Relaxed structures from a DFT study of Ti on Si's site in Si (Fd-3m)

They can include metastable forms and reference structures, such as a clean host or a free molecule. Learned potentials proposed many of the starting structures, and made any amorphous part.

A periodic cell (Si53Ti), relaxed in r2SCAN:
54
Lattice="8.1665 -8.1665 0 8.1665 0 8.1665 0 -8.1665 8.1665" pbc="T T T"
Ti 8.427 -7.908 1.171
Si 7.428 -5.905 2.117
Si 4.756 -3.411 2.059
Si 2.263 -0.741 2.118
Si 8.884 -10.21 3.402
Si 6.122 -7.446 3.403
Si 3.389 -4.777 3.423
Si 7.51 -8.821 4.737
Si 4.712 -6.146 4.808
Si 10.221 -6.113 4.765
Si 2.02 -3.454 4.808
Si 7.475 -3.4 4.783
Si 4.767 -0.691 4.783
Si 6.142 -10.189 6.098
Si 11.558 -10.227 6.132
Si 8.859 -7.473 6.124
Si 6.105 -4.774 6.132
Si 8.84 -13.012 6.199
Si 3.319 -7.489 6.199
Si 7.459 -0.709 7.316
Si 7.493 -11.556 7.46
Si 4.775 -8.837 7.46
Si 10.209 -8.847 7.479
Si 7.485 -6.123 7.479
Si 12.933 -6.119 7.472
Si 4.708 -3.458 7.494
Si 10.215 -3.401 7.472
Si 1.802 -6.359 7.676
Si 11.477 -13.02 8.822
Si 6.09 -12.877 8.817
Si 3.457 -10.244 8.817
Si 8.846 -10.205 8.846
Si 14.285 -10.214 8.778
Si 6.126 -7.486 8.846
Si 11.572 -7.476 8.835
Si 8.855 -4.76 8.835
Si 10.227 -11.563 10.187
Si 7.486 -8.846 10.203
Si 12.958 -8.831 10.172
Si 4.768 -6.106 10.187
Si 10.208 -6.124 10.199
Si 7.5 -3.374 10.171
Si 14.306 -12.908 11.543
Si 11.591 -10.192 11.543
Si 11.638 -15.62 11.62
Si 8.881 -12.862 11.62
Si 6.128 -10.205 11.577
Si 8.847 -7.485 11.566
Si 12.947 -11.552 12.902
Si 10.225 -8.845 12.908
Si 7.486 -6.108 12.908
Si 8.87 -10.23 14.25
Si 14.27 -15.632 14.25
Si 11.588 -12.912 14.281

A periodic cell (Si53Ti, charge +2), relaxed in r2SCAN:
54
Lattice="8.1665 -8.1665 0 8.1665 0 8.1665 0 -8.1665 8.1665" pbc="T T T"
Ti 8.459 -7.873 1.237
Si 7.353 -5.846 2.123
Si 4.767 -3.399 2.067
Si 2.321 -0.815 2.122
Si 8.896 -10.216 3.379
Si 6.115 -7.434 3.38
Si 3.392 -4.773 3.395
Si 7.521 -8.809 4.719
Si 10.229 -6.106 4.744
Si 4.714 -6.121 4.824
Si 2.044 -3.451 4.825
Si 7.477 -3.385 4.788
Si 4.783 -0.69 4.788
Si 6.151 -10.181 6.056
Si 11.576 -10.218 6.118
Si 8.87 -7.463 6.087
Si 6.114 -4.756 6.118
Si 8.854 -13.014 6.184
Si 3.318 -7.476 6.185
Si 7.481 -0.688 7.347
Si 7.504 -11.536 7.447
Si 4.796 -8.828 7.448
Si 12.925 -6.11 7.449
Si 10.225 -3.41 7.449
Si 10.216 -8.833 7.469
Si 7.499 -6.117 7.468
Si 4.724 -3.441 7.508
Si 1.81 -6.352 7.724
Si 11.494 -13.004 8.813
Si 6.075 -12.85 8.759
Si 3.482 -10.258 8.759
Si 8.859 -10.195 8.816
Si 14.304 -10.197 8.774
Si 6.137 -7.473 8.817
Si 11.579 -7.466 8.807
Si 8.865 -4.754 8.807
Si 10.236 -11.543 10.184
Si 7.498 -8.835 10.188
Si 12.957 -8.817 10.17
Si 4.788 -6.097 10.184
Si 10.211 -6.12 10.194
Si 7.515 -3.377 10.171
Si 14.32 -12.903 11.529
Si 11.597 -10.178 11.529
Si 8.852 -7.48 11.543
Si 11.645 -15.617 11.582
Si 8.885 -12.855 11.582
Si 6.144 -10.189 11.551
Si 12.954 -11.544 12.887
Si 10.231 -8.83 12.909
Si 7.501 -6.103 12.908
Si 14.292 -15.622 14.247
Si 11.595 -12.906 14.242
Si 8.88 -10.21 14.246

A periodic cell (Si53Ti, charge -2), relaxed in r2SCAN:
54
Lattice="8.1665 -8.1665 0 8.1665 0 8.1665 0 -8.1665 8.1665" pbc="T T T"
Si 7.565 -6.214 1.965
Si 4.735 -3.435 2.036
Si 1.966 -0.589 1.99
Si 8.896 -10.21 3.412
Si 6.124 -7.441 3.408
Si 3.376 -4.792 3.427
Si 7.466 -8.867 4.73
Si 10.198 -6.156 4.705
Si 4.688 -6.17 4.817
Si 2.001 -3.477 4.818
Si 7.447 -3.382 4.832
Si 4.808 -0.741 4.838
Si 6.101 -10.225 6.103
Si 8.831 -7.505 6.094
Si 8.818 -13.066 6.192
Si 11.555 -10.264 6.159
Si 3.258 -7.512 6.192
Si 6.074 -4.786 6.154
Si 7.457 -11.609 7.444
Si 4.714 -8.872 7.45
Si 12.94 -6.123 7.443
Si 10.206 -3.39 7.448
Si 10.19 -8.856 7.474
Si 7.475 -6.146 7.478
Si 7.763 -0.394 7.505
Si 1.512 -6.649 7.623
Si 4.801 -3.376 7.558
Si 11.461 -13.009 8.66
Si 14.446 -10.054 8.741
Si 8.805 -10.235 8.816
Si 6.085 -7.522 8.824
Si 11.577 -7.486 8.822
Si 8.844 -4.756 8.825
Si 6.134 -12.96 8.867
Si 3.368 -10.199 8.875
Ti 10.109 -14.401 10.122
Si 10.182 -11.551 10.137
Si 7.459 -8.867 10.179
Si 12.992 -8.828 10.159
Si 4.759 -6.158 10.159
Si 10.194 -6.139 10.185
Si 7.504 -3.339 10.16
Si 14.275 -12.907 11.474
Si 11.586 -10.214 11.474
Si 11.686 -15.755 11.605
Si 8.76 -12.82 11.57
Si 6.113 -10.239 11.562
Si 8.824 -7.504 11.553
Si 12.919 -11.572 12.859
Si 10.225 -8.886 12.864
Si 7.444 -6.1 12.861
Si 11.556 -12.937 14.241
Si 14.342 -15.656 14.286
Si 8.839 -10.158 14.291

A periodic cell (Si53Ti, charge -2, atomic moments summing to 1.1 μB), relaxed in r2SCAN:
54
Lattice="8.1665 -8.1665 0 8.1665 0 8.1665 0 -8.1665 8.1665" pbc="T T T"
Si 7.533 -6.188 1.967
Si 4.728 -3.437 2.036
Si 1.988 -0.639 1.972
Si 8.897 -10.209 3.416
Si 6.124 -7.435 3.418
Si 3.375 -4.79 3.432
Si 7.47 -8.863 4.736
Si 4.692 -6.165 4.824
Si 10.176 -6.15 4.762
Si 2.003 -3.47 4.822
Si 7.45 -3.363 4.808
Si 4.8 -0.705 4.811
Si 6.105 -10.227 6.103
Si 11.564 -10.24 6.142
Si 8.823 -7.513 6.119
Si 6.09 -4.771 6.142
Si 8.818 -13.065 6.181
Si 3.26 -7.515 6.181
Si 7.456 -11.616 7.449
Si 4.712 -8.878 7.448
Si 12.938 -6.128 7.442
Si 10.204 -3.4 7.44
Si 10.194 -8.864 7.484
Si 7.469 -6.141 7.482
Si 4.827 -3.34 7.535
Si 7.775 -0.395 7.508
Si 1.524 -6.634 7.617
Si 11.522 -12.976 8.644
Si 8.816 -10.251 8.823
Si 14.458 -10.04 8.754
Si 6.081 -7.52 8.821
Si 11.58 -7.488 8.829
Si 8.843 -4.756 8.829
Si 6.117 -12.96 8.864
Si 3.371 -10.219 8.861
Ti 10.081 -14.415 10.086
Si 10.204 -11.597 10.139
Si 4.74 -6.127 10.136
Si 7.466 -8.867 10.174
Si 12.991 -8.829 10.171
Si 10.196 -6.137 10.188
Si 7.503 -3.342 10.168
Si 14.275 -12.917 11.481
Si 6.1 -10.225 11.549
Si 11.582 -10.226 11.481
Si 11.621 -15.744 11.599
Si 8.762 -12.878 11.611
Si 8.827 -7.504 11.55
Si 12.922 -11.578 12.868
Si 10.222 -8.89 12.863
Si 7.442 -6.107 12.864
Si 11.561 -12.939 14.248
Si 14.342 -15.663 14.293
Si 8.836 -10.162 14.291

A periodic cell (Si53Ti, charge -4, atomic moments summing to 1 μB), relaxed in r2SCAN:
54
Lattice="8.1665 -8.1665 0 8.1665 0 8.1665 0 -8.1665 8.1665" pbc="T T T"
Ti 7.59 -8.746 1.944
Si 7.568 -6.195 1.966
Si 4.779 -3.389 2.024
Si 1.978 -0.611 1.967
Si 8.967 -10.272 3.437
Si 6.072 -7.349 3.449
Si 3.407 -4.75 3.408
Si 7.522 -8.798 4.701
Si 10.229 -6.107 4.731
Si 4.707 -6.115 4.823
Si 2.043 -3.451 4.824
Si 7.515 -3.364 4.795
Si 4.801 -0.646 4.798
Si 6.16 -10.174 6.068
Si 11.597 -10.212 6.147
Si 8.861 -7.468 6.103
Si 6.117 -4.734 6.146
Si 8.87 -13.013 6.171
Si 3.315 -7.459 6.17
Si 7.49 -11.571 7.439
Si 4.76 -8.842 7.437
Si 12.974 -6.095 7.441
Si 10.237 -3.364 7.441
Si 10.23 -8.821 7.474
Si 7.506 -6.105 7.472
Si 4.739 -3.425 7.547
Si 1.718 -6.446 7.619
Si 14.384 -10.121 8.623
Si 11.431 -13.065 8.738
Si 8.862 -10.214 8.829
Si 6.115 -7.473 8.83
Si 11.616 -7.45 8.831
Si 8.879 -4.724 8.827
Si 6.163 -12.937 8.867
Si 3.4 -10.177 8.864
Si 12.989 -8.794 10.135
Si 7.531 -3.357 10.125
Si 10.225 -11.611 10.175
Si 7.498 -8.834 10.187
Si 4.718 -6.109 10.174
Si 10.231 -6.103 10.169
Si 14.312 -12.889 11.479
Si 11.615 -10.185 11.48
Si 11.564 -15.691 11.56
Si 8.81 -12.934 11.563
Si 6.136 -10.192 11.587
Si 8.867 -7.465 11.56
Si 12.961 -11.541 12.859
Si 10.252 -8.859 12.881
Si 7.474 -6.081 12.881
Si 14.392 -15.647 14.327
Si 11.599 -12.9 14.261
Si 8.852 -10.112 14.326
Si 7.88 -8.453 15.739

A periodic cell (Si53Ti, charge -4, atomic moments summing to 1.7 μB), relaxed in r2SCAN:
54
Lattice="8.1665 -8.1665 0 8.1665 0 8.1665 0 -8.1665 8.1665" pbc="T T T"
Ti 7.605 -8.731 1.955
Si 7.542 -6.149 1.97
Si 4.782 -3.385 2.026
Si 2.018 -0.636 1.981
Si 3.409 -4.756 3.402
Si 8.988 -10.241 3.467
Si 6.095 -7.341 3.461
Si 7.526 -8.802 4.712
Si 10.219 -6.114 4.725
Si 4.696 -6.112 4.82
Si 2.054 -3.472 4.824
Si 7.511 -3.367 4.788
Si 4.799 -0.654 4.788
Si 6.164 -10.166 6.081
Si 11.594 -10.22 6.144
Si 8.86 -7.472 6.116
Si 6.112 -4.74 6.143
Si 8.881 -13.018 6.185
Si 3.313 -7.45 6.181
Si 7.504 -11.566 7.435
Si 4.764 -8.828 7.433
Si 12.974 -6.096 7.442
Si 10.236 -3.36 7.444
Si 10.228 -8.832 7.461
Si 7.499 -6.106 7.462
Si 4.714 -3.455 7.529
Si 1.719 -6.443 7.644
Si 7.852 -0.315 7.572
Si 14.35 -10.143 8.607
Si 11.426 -13.073 8.758
Si 8.864 -10.209 8.833
Si 6.121 -7.47 8.832
Si 11.612 -7.464 8.823
Si 8.866 -4.72 8.825
Si 6.161 -12.92 8.856
Si 3.414 -10.174 8.856
Si 13.009 -8.82 10.137
Si 7.511 -3.322 10.138
Si 10.224 -11.606 10.166
Si 7.498 -8.834 10.172
Si 4.726 -6.109 10.167
Si 10.222 -6.11 10.164
Si 14.309 -12.883 11.481
Si 11.615 -10.188 11.48
Si 11.574 -15.681 11.561
Si 8.82 -12.924 11.561
Si 6.143 -10.189 11.581
Si 8.861 -7.471 11.554
Si 12.962 -11.536 12.871
Si 10.255 -8.853 12.879
Si 7.479 -6.075 12.88
Si 14.385 -15.649 14.311
Si 11.593 -12.906 14.254
Si 8.851 -10.115 14.312

A periodic cell (Si53Ti, charge -3, atomic moments summing to 0.5 μB), relaxed in r2SCAN:
54
Lattice="8.1665 -8.1665 0 8.1665 0 8.1665 0 -8.1665 8.1665" pbc="T T T"
Si 7.579 -6.219 1.954
Si 4.739 -3.428 2.02
Si 1.96 -0.597 1.952
Si 8.9 -10.198 3.396
Si 6.134 -7.436 3.397
Si 3.386 -4.785 3.419
Si 7.469 -8.865 4.73
Si 10.165 -6.151 4.727
Si 4.708 -6.165 4.805
Si 2.006 -3.456 4.799
Si 7.458 -3.357 4.8
Si 4.801 -0.694 4.807
Si 6.101 -10.233 6.094
Si 11.568 -10.242 6.137
Si 8.832 -7.511 6.103
Si 6.091 -4.766 6.136
Si 8.834 -13.046 6.173
Si 3.277 -7.503 6.175
Si 7.462 -11.609 7.44
Si 4.721 -8.873 7.436
Si 12.949 -6.123 7.436
Si 10.212 -3.392 7.431
Si 10.193 -8.864 7.474
Si 7.473 -6.147 7.468
Si 4.804 -3.366 7.54
Si 7.79 -0.379 7.536
Si 1.557 -6.601 7.606
Si 11.498 -12.996 8.654
Si 14.449 -10.057 8.735
Si 8.817 -10.247 8.822
Si 6.087 -7.52 8.815
Si 11.58 -7.485 8.819
Si 8.847 -4.756 8.815
Si 6.139 -12.962 8.867
Si 3.37 -10.202 8.861
Ti 10.114 -14.388 10.093
Si 10.184 -11.58 10.126
Si 4.76 -6.153 10.123
Si 7.468 -8.865 10.164
Si 12.992 -8.835 10.158
Si 10.195 -6.135 10.184
Si 7.502 -3.345 10.16
Si 14.273 -12.921 11.471
Si 6.103 -10.215 11.548
Si 11.577 -10.226 11.47
Si 11.641 -15.75 11.578
Si 8.762 -12.861 11.597
Si 8.827 -7.505 11.551
Si 12.916 -11.584 12.856
Si 10.228 -8.886 12.865
Si 7.45 -6.099 12.865
Si 11.552 -12.951 14.235
Si 14.357 -15.662 14.296
Si 8.834 -10.149 14.296

A periodic cell (Si53Ti, charge -3, atomic moments summing to 1.4 μB), relaxed in r2SCAN:
54
Lattice="8.1665 -8.1665 0 8.1665 0 8.1665 0 -8.1665 8.1665" pbc="T T T"
Si 7.535 -6.166 1.948
Si 1.993 -0.633 1.946
Si 4.733 -3.433 2.043
Si 8.895 -10.199 3.404
Si 6.135 -7.435 3.403
Si 3.377 -4.789 3.433
Si 7.482 -8.85 4.73
Si 10.194 -6.143 4.732
Si 4.704 -6.162 4.817
Si 2.003 -3.461 4.818
Si 7.459 -3.361 4.821
Si 4.806 -0.708 4.818
Si 6.111 -10.22 6.09
Si 11.57 -10.245 6.146
Si 8.839 -7.494 6.112
Si 6.085 -4.763 6.148
Si 8.828 -13.058 6.187
Si 3.272 -7.503 6.186
Si 7.455 -11.605 7.447
Si 4.725 -8.878 7.447
Si 12.93 -6.129 7.435
Si 10.203 -3.404 7.436
Si 10.195 -8.868 7.476
Si 7.464 -6.139 7.477
Si 1.537 -6.626 7.641
Si 4.808 -3.356 7.551
Si 7.795 -0.371 7.559
Si 11.48 -13.026 8.582
Si 8.819 -10.251 8.829
Si 14.452 -10.044 8.75
Si 6.082 -7.517 8.829
Si 11.575 -7.491 8.826
Si 8.839 -4.758 8.827
Si 6.109 -12.952 8.852
Si 3.377 -10.224 8.852
Ti 10.107 -14.39 10.132
Si 10.203 -11.631 10.134
Si 4.702 -6.133 10.134
Si 7.46 -8.874 10.177
Si 12.984 -8.834 10.172
Si 10.195 -6.137 10.188
Si 7.495 -3.349 10.17
Si 14.26 -12.93 11.478
Si 11.57 -10.239 11.478
Si 8.824 -7.508 11.549
Si 11.62 -15.772 11.611
Si 8.732 -12.875 11.613
Si 6.104 -10.231 11.565
Si 12.92 -11.579 12.867
Si 10.222 -8.889 12.868
Si 7.444 -6.11 12.868
Si 11.557 -12.942 14.241
Si 14.355 -15.668 14.309
Si 8.832 -10.144 14.311

A periodic cell (Si53Ti, charge -1, atomic moments summing to 0.6 μB), relaxed in r2SCAN:
54
Lattice="8.1665 -8.1665 0 8.1665 0 8.1665 0 -8.1665 8.1665" pbc="T T T"
Si 7.524 -6.178 1.981
Si 4.726 -3.44 2.044
Si 1.992 -0.639 1.989
Si 8.892 -10.217 3.425
Si 6.115 -7.441 3.422
Si 3.371 -4.796 3.432
Si 7.474 -8.857 4.733
Si 10.207 -6.132 4.735
Si 4.678 -6.168 4.828
Si 2 -3.488 4.828
Si 7.43 -3.377 4.826
Si 4.797 -0.743 4.828
Si 6.113 -10.216 6.106
Si 8.834 -7.5 6.103
Si 8.805 -13.079 6.191
Si 11.55 -10.259 6.152
Si 3.25 -7.526 6.189
Si 6.075 -4.785 6.151
Si 7.458 -11.612 7.45
Si 12.938 -6.129 7.443
Si 10.202 -3.394 7.446
Si 4.717 -8.872 7.451
Si 10.198 -8.855 7.478
Si 7.477 -6.137 7.479
Si 4.823 -3.346 7.542
Si 7.75 -0.415 7.467
Si 1.491 -6.671 7.62
Si 11.497 -12.994 8.643
Si 8.814 -10.239 8.816
Si 14.457 -10.041 8.754
Si 6.089 -7.515 8.819
Si 11.579 -7.484 8.825
Si 8.846 -4.755 8.826
Si 6.118 -12.953 8.858
Si 3.378 -10.214 8.86
Ti 10.071 -14.434 10.099
Si 10.208 -11.572 10.152
Si 7.465 -8.865 10.179
Si 12.993 -8.822 10.161
Si 4.754 -6.125 10.161
Si 10.196 -6.136 10.183
Si 7.511 -3.338 10.16
Si 14.285 -12.899 11.483
Si 6.106 -10.234 11.55
Si 11.598 -10.213 11.482
Si 8.828 -7.502 11.546
Si 11.666 -15.736 11.604
Si 8.767 -12.838 11.592
Si 12.933 -11.564 12.869
Si 10.221 -8.89 12.855
Si 7.442 -6.109 12.855
Si 14.327 -15.657 14.271
Si 11.575 -12.923 14.251
Si 8.842 -10.173 14.273

A periodic cell (Si53Ti, charge +1, atomic moments summing to 0.7 μB), relaxed in r2SCAN:
54
Lattice="8.1665 -8.1665 0 8.1665 0 8.1665 0 -8.1665 8.1665" pbc="T T T"
Ti 8.474 -7.857 1.23
Si 7.342 -5.858 2.147
Si 4.755 -3.411 2.075
Si 2.308 -0.824 2.144
Si 8.871 -10.225 3.399
Si 6.104 -7.459 3.401
Si 3.382 -4.783 3.415
Si 7.51 -8.82 4.738
Si 4.707 -6.134 4.821
Si 10.215 -6.119 4.754
Si 2.031 -3.457 4.821
Si 7.468 -3.394 4.79
Si 4.772 -0.697 4.79
Si 6.139 -10.193 6.084
Si 11.564 -10.227 6.132
Si 8.859 -7.473 6.116
Si 6.104 -4.768 6.132
Si 8.839 -13.015 6.196
Si 3.316 -7.49 6.196
Si 7.479 -0.691 7.364
Si 7.498 -11.547 7.453
Si 4.785 -8.833 7.453
Si 10.209 -8.846 7.474
Si 7.486 -6.123 7.474
Si 12.917 -6.126 7.457
Si 4.717 -3.447 7.504
Si 10.208 -3.419 7.457
Si 1.816 -6.346 7.695
Si 11.49 -13.008 8.827
Si 6.069 -12.863 8.774
Si 3.47 -10.264 8.773
Si 8.848 -10.202 8.838
Si 14.292 -10.207 8.792
Si 6.13 -7.484 8.838
Si 11.567 -7.478 8.83
Si 8.854 -4.765 8.83
Si 10.227 -11.554 10.184
Si 7.49 -8.843 10.196
Si 12.943 -8.834 10.173
Si 4.777 -6.106 10.184
Si 10.203 -6.129 10.197
Si 7.497 -3.39 10.173
Si 14.306 -12.916 11.547
Si 11.584 -10.192 11.547
Si 11.638 -15.622 11.6
Si 8.881 -12.863 11.601
Si 6.134 -10.199 11.568
Si 8.845 -7.487 11.563
Si 12.945 -11.554 12.896
Si 10.22 -8.842 12.913
Si 7.489 -6.113 12.913
Si 14.283 -15.636 14.261
Si 11.584 -12.917 14.26
Si 8.867 -10.22 14.259

A periodic cell (Si53Ti, charge +1, atomic moments summing to 0.6 μB), relaxed in r2SCAN:
54
Lattice="8.1665 -8.1665 0 8.1665 0 8.1665 0 -8.1665 8.1665" pbc="T T T"
Si 7.562 -6.179 2.048
Si 4.728 -3.354 2.105
Si 2.104 -0.741 2.108
Si 8.838 -10.219 3.402
Si 6.144 -7.48 3.404
Si 3.417 -4.799 3.424
Si 2.094 -3.375 4.746
Si 4.746 -0.722 4.743
Si 7.507 -8.844 4.761
Si 4.789 -6.139 4.787
Si 10.222 -6.13 4.761
Si 7.511 -3.412 4.786
Si 8.906 -12.906 6.084
Si 6.143 -10.216 6.109
Si 3.41 -7.486 6.146
Si 8.871 -7.494 6.13
Si 6.144 -4.77 6.139
Si 11.594 -10.221 6.167
Si 7.507 -11.549 7.49
Si 4.795 -8.848 7.471
Si 10.224 -8.849 7.495
Si 7.51 -6.136 7.484
Si 12.932 -6.13 7.49
Si 4.795 -3.42 7.505
Si 10.227 -3.425 7.472
Si 2.017 -6.252 7.592
Si 7.629 -0.655 7.589
Ti 7.672 -14.479 7.699
Si 11.57 -12.953 8.826
Si 3.405 -10.198 8.81
Si 14.327 -10.199 8.831
Si 6.148 -7.494 8.847
Si 8.87 -4.776 8.849
Si 6.086 -12.865 8.895
Si 8.886 -10.222 8.876
Si 11.601 -7.512 8.874
Si 10.244 -11.594 10.214
Si 12.974 -8.866 10.216
Si 7.511 -8.848 10.203
Si 4.785 -6.127 10.188
Si 10.226 -6.137 10.204
Si 7.503 -3.414 10.191
Si 11.588 -15.632 11.561
Si 8.861 -12.93 11.573
Si 14.305 -12.932 11.558
Si 6.173 -10.207 11.587
Si 11.586 -10.209 11.567
Si 8.885 -7.51 11.582
Si 12.951 -11.573 12.912
Si 10.242 -8.864 12.948
Si 7.508 -6.131 12.898
Si 14.284 -15.7 14.242
Si 11.597 -12.935 14.276
Si 8.87 -10.208 14.31

A periodic cell (Si53Ti), relaxed in r2SCAN:
54
Lattice="8.1665 -8.1665 0 8.1665 0 8.1665 0 -8.1665 8.1665" pbc="T T T"
Si 7.498 -6.153 2.012
Si 4.716 -3.45 2.049
Si 2.016 -0.67 2.019
Si 3.363 -4.804 3.435
Si 8.89 -10.222 3.457
Si 6.112 -7.441 3.454
Si 7.479 -8.853 4.757
Si 4.656 -6.167 4.844
Si 10.212 -6.122 4.752
Si 2 -3.512 4.847
Si 7.418 -3.387 4.797
Si 4.782 -0.749 4.798
Si 11.54 -10.251 6.14
Si 6.122 -10.21 6.127
Si 8.839 -7.493 6.117
Si 6.081 -4.793 6.14
Si 8.777 -13.107 6.197
Si 3.226 -7.552 6.194
Si 12.938 -6.135 7.441
Si 10.198 -3.394 7.441
Si 7.719 -0.447 7.375
Si 7.463 -11.615 7.464
Si 4.715 -8.87 7.463
Si 10.203 -8.853 7.482
Si 7.479 -6.129 7.483
Si 4.841 -3.325 7.503
Si 1.41 -6.755 7.598
Si 11.557 -12.939 8.702
Si 8.83 -10.242 8.82
Si 14.469 -10.029 8.774
Si 6.089 -7.503 8.82
Si 11.58 -7.481 8.825
Si 8.851 -4.752 8.825
Si 6.109 -12.952 8.853
Si 3.381 -10.223 8.854
Ti 10.041 -14.46 10.017
Si 10.24 -11.558 10.185
Si 7.467 -8.865 10.169
Si 13.002 -8.802 10.163
Si 4.774 -6.093 10.187
Si 10.195 -6.136 10.179
Si 7.53 -3.33 10.162
Si 14.304 -12.875 11.499
Si 6.101 -10.233 11.529
Si 11.624 -10.195 11.5
Si 8.827 -7.505 11.531
Si 11.647 -15.701 11.6
Si 8.799 -12.854 11.597
Si 10.218 -8.89 12.838
Si 7.442 -6.114 12.838
Si 12.948 -11.551 12.887
Si 14.301 -15.649 14.232
Si 8.85 -10.199 14.232
Si 11.587 -12.912 14.258

A periodic cell (Si53Ti), relaxed in r2SCAN:
54
Lattice="8.1665 -8.1665 0 8.1665 0 8.1665 0 -8.1665 8.1665" pbc="T T T"
Si 4.765 -3.401 2.034
Si 7.376 -5.978 2.156
Si 2.187 -0.794 2.157
Si 8.844 -10.239 3.426
Si 6.095 -7.485 3.427
Si 3.398 -4.767 3.398
Si 7.495 -8.837 4.751
Si 4.737 -6.128 4.778
Si 10.211 -6.125 4.759
Si 2.037 -3.427 4.778
Si 7.492 -3.381 4.773
Si 4.785 -0.674 4.773
Si 8.836 -12.941 6.125
Si 6.128 -10.203 6.107
Si 11.57 -10.208 6.118
Si 3.388 -7.491 6.126
Si 8.849 -7.481 6.121
Si 6.125 -4.764 6.116
Si 7.471 -0.699 7.396
Si 7.489 -11.56 7.466
Si 4.77 -8.842 7.466
Si 10.21 -8.845 7.473
Si 2.012 -6.147 7.458
Si 7.487 -6.121 7.474
Si 12.932 -6.125 7.469
Si 4.756 -3.412 7.471
Si 10.21 -3.404 7.469
Si 6.107 -12.905 8.82
Si 11.556 -12.942 8.82
Si 3.428 -10.226 8.82
Si 8.846 -10.204 8.838
Si 14.29 -10.208 8.812
Si 6.128 -7.487 8.838
Si 11.571 -7.481 8.836
Si 8.852 -4.761 8.837
Ti 8.786 -15.715 9.054
Si 10.213 -11.567 10.185
Si 7.49 -8.843 10.195
Si 12.942 -8.839 10.181
Si 4.765 -6.121 10.183
Si 10.209 -6.124 10.193
Si 7.49 -3.393 10.181
Si 14.292 -12.921 11.543
Si 11.579 -10.204 11.543
Si 11.614 -15.633 11.6
Si 8.87 -12.887 11.602
Si 6.131 -10.201 11.565
Si 8.849 -7.484 11.561
Si 12.934 -11.565 12.906
Si 10.219 -8.85 12.903
Si 7.482 -6.114 12.903
Si 14.293 -15.638 14.274
Si 11.576 -12.926 14.281
Si 8.866 -10.208 14.274

A periodic cell (Si53Ti, atomic moments summing to 1.4 μB), relaxed in r2SCAN:
54
Lattice="8.1665 -8.1665 0 8.1665 0 8.1665 0 -8.1665 8.1665" pbc="T T T"
Si 4.762 -3.403 2.048
Si 7.262 -5.897 2.176
Si 2.267 -0.91 2.18
Si 8.849 -10.261 3.424
Si 6.075 -7.48 3.421
Si 3.392 -4.775 3.4
Si 7.5 -8.832 4.73
Si 10.196 -6.136 4.726
Si 4.728 -6.126 4.796
Si 2.041 -3.441 4.797
Si 7.488 -3.367 4.788
Si 4.798 -0.678 4.789
Si 8.845 -12.964 6.135
Si 6.131 -10.201 6.081
Si 11.578 -10.214 6.12
Si 3.369 -7.484 6.135
Si 8.849 -7.484 6.11
Si 6.119 -4.754 6.12
Si 7.497 -11.55 7.444
Si 4.78 -8.835 7.444
Si 12.915 -6.133 7.441
Si 10.199 -3.419 7.441
Si 10.212 -8.846 7.465
Si 1.957 -6.207 7.503
Si 7.487 -6.121 7.464
Si 4.766 -3.4 7.491
Si 7.566 -0.603 7.482
Si 11.54 -12.959 8.797
Si 6.076 -12.881 8.764
Si 3.45 -10.256 8.764
Si 8.846 -10.203 8.829
Si 14.326 -10.174 8.798
Si 6.128 -7.487 8.829
Si 11.57 -7.481 8.83
Si 8.851 -4.764 8.83
Ti 8.834 -15.668 9.286
Si 10.215 -11.569 10.17
Si 7.491 -8.841 10.187
Si 12.94 -8.844 10.172
Si 4.761 -6.12 10.171
Si 10.206 -6.127 10.187
Si 7.486 -3.396 10.172
Si 14.294 -12.929 11.537
Si 11.572 -10.203 11.537
Si 11.619 -15.652 11.581
Si 8.85 -12.878 11.581
Si 6.136 -10.196 11.561
Si 8.848 -7.484 11.557
Si 12.932 -11.566 12.888
Si 10.217 -8.849 12.903
Si 7.482 -6.117 12.903
Si 11.565 -12.935 14.244
Si 14.321 -15.65 14.293
Si 8.852 -10.179 14.291
